Relaxed structures: Mg4Al

In Mg4Al, every Mg atom was replaced by Ag, Cd or Hg. Each began in the structure of Mg4Al, and the atoms and the lattice relaxed within its symmetry.

Mg4Al (Immm), relaxed in PBEsol (our DFT code):
{"group": "Immm", "cell": {"a": 3.119, "b": 4.337, "c": 15.598}, "sites": [["Al", "2a", 0, 0, 0], ["Mg", "4i", 0, 0, 0.198], ["Mg", "4i", 0, 0, 0.4048]]}

Mg4Al (Immm), relaxed in optPBE-vdW (VASP):
{"group": "Immm", "cell": {"a": 3.147, "b": 4.365, "c": 15.684}, "sites": [["Al", "2a", 0, 0, 0], ["Mg", "4i", 0, 0, 0.1983], ["Mg", "4i", 0, 0, 0.4045]]}

Mg4Al (Immm), relaxed in HSE06 (our DFT code):
{"group": "Immm", "cell": {"a": 3.15, "b": 4.352, "c": 15.638}, "sites": [["Al", "2a", 0, 0, 0], ["Mg", "4i", 0, 0, 0.1976], ["Mg", "4i", 0, 0, 0.4054]]}

Mg4Al (Immm), relaxed in LDA (SIESTA):
{"group": "Immm", "cell": {"a": 3.085, "b": 4.306, "c": 15.451}, "sites": [["Al", "2a", 0, 0, 0], ["Mg", "4i", 0, 0, 0.1984], ["Mg", "4i", 0, 0, 0.4042]]}

Ag4Al (Immm), relaxed in PBEsol (our DFT code):
{"group": "Immm", "cell": {"a": 2.903, "b": 3.89, "c": 14.461}, "sites": [["Ag", "4i", 0, 0, 0.1991], ["Ag", "4i", 0, 0, 0.4038], ["Al", "2a", 0, 0, 0]]}

Ag4Al (Immm), relaxed in optPBE-vdW (VASP):
{"group": "Immm", "cell": {"a": 2.956, "b": 4.011, "c": 14.795}, "sites": [["Ag", "4i", 0, 0, 0.199], ["Ag", "4i", 0, 0, 0.4039], ["Al", "2a", 0, 0, 0]]}

Cd4Al (Immm), relaxed in PBEsol (our DFT code):
{"group": "Immm", "cell": {"a": 2.955, "b": 4.26, "c": 16.088}, "sites": [["Al", "2a", 0, 0, 0], ["Cd", "4i", 0, 0, 0.1975], ["Cd", "4i", 0, 0, 0.4044]]}

Cd4Al (Immm), relaxed in optPBE-vdW (VASP):
{"group": "Immm", "cell": {"a": 3.038, "b": 4.386, "c": 16.687}, "sites": [["Al", "2a", 0, 0, 0], ["Cd", "4i", 0, 0, 0.1977], ["Cd", "4i", 0, 0, 0.4052]]}

Ag4Al (Immm), held on the lattice of Mg4Al, relaxed in PBEsol (our DFT code):
{"group": "Immm", "cell": {"a": 3.119, "b": 4.337, "c": 15.598}, "sites": [["Ag", "4i", 0, 0, 0.1997], ["Ag", "4i", 0, 0, 0.4026], ["Al", "2a", 0, 0, 0]]}

Ag4Al (Immm), held on the lattice of Mg4Al, relaxed in optPBE-vdW (VASP):
{"group": "Immm", "cell": {"a": 3.147, "b": 4.366, "c": 15.683}, "sites": [["Ag", "4i", 0, 0, 0.1993], ["Ag", "4i", 0, 0, 0.4023], ["Al", "2a", 0, 0, 0]]}

Ag4Al (Immm), held on the lattice of Mg4Al, relaxed in r2SCAN (our DFT code):
{"group": "Immm", "cell": {"a": 3.13, "b": 4.325, "c": 15.608}, "sites": [["Ag", "4i", 0, 0, 0.1987], ["Ag", "4i", 0, 0, 0.4033], ["Al", "2a", 0, 0, 0]]}
